Crystal record: Rb2NaLiZn2Se4 (C222)

Rb2NaLiZn2Se4 was modelled from KLiZnTe2 (I-4m2) by replacing 50% of the Li by Na in an ordered pattern, then replacing Te by Se, then replacing K by Rb.

How was it computed?
The geometry is from HSE06 (our DFT code, 420 eV cutoff) under symmetry constraints. Single-point runs followed with G0W0@PBEsol (VASP). Values from r2SCAN (our DFT code) follow a separate relaxation.

Computing times, on virtual CPUs of a shared AMD EPYC server
Method | k-points | One run
HSE06 (our DFT code) | 6×6×6 | 86 s on 8 CPUs
r2SCAN (our DFT code) | 6×6×6 | 2.7 min on 1 CPU
G0W0@PBEsol (VASP) | 2×3×3 | not given
evGW0@PBEsol (VASP) | 2×2×2 | not given
One run is the wall time to compute the 10-atom cell from scratch, at fixed geometry with those k-points, plus any analysis of its bands, orbitals and charges, which differs between methods.

The G0W0@PBEsol k-mesh misses a band edge, which was reached by a step of 0.13 eV along the r2SCAN bands.

Where are the atoms?
The crystal is orthorhombic (C222). Its primitive cell in POSCAR format:
Rb2NaLiZn2Se4
1.0
-4.2748 4.2748 0
-4.2754 -4.2754 0
2.1377 2.1377 7.1482
Na Li Rb Zn Se
1 1 2 2 4
Direct
0.75 0 0.5
0.25 0.5 0.5
0 0 0
0.5 0.5 0
0.75 0.5 0.5
0.25 0 0.5
0.0128 0.3644 0.7031
0.4872 0.8386 0.7031
0.4872 0.1614 0.2969
0.0128 0.6356 0.2969

What does the calculation predict?
Property | Method and value
Band gap (eV) | HSE06 gives 2.55, G0W0@PBEsol gives 2.76, r2SCAN gives 2.15
Formation energy (eV/atom) | HSE06 gives −1.122, r2SCAN gives −1.173
Volume per atom (Å³) | HSE06 gives 26.13, r2SCAN gives 25.67
Harmonic-mean electron mass (m_e) | r2SCAN gives 0.219

In HSE06 the gap is nearly direct. The self-consistent evGW0@PBEsol in the program VASP gives a band gap of 2.90 eV. vdW-DF2 typically makes a semiconductor's gap 1.0 eV too narrow. VdW-DF2 in the program VASP disagrees on the band gap, giving 1.14 eV. Local-orbital optB88-vdW in the program CP2K disagrees on the band gap, giving 1.45 eV.

What is known of its stability?
At 0 K, PBEsol in our DFT code finds no imaginary vibration at the zone centre.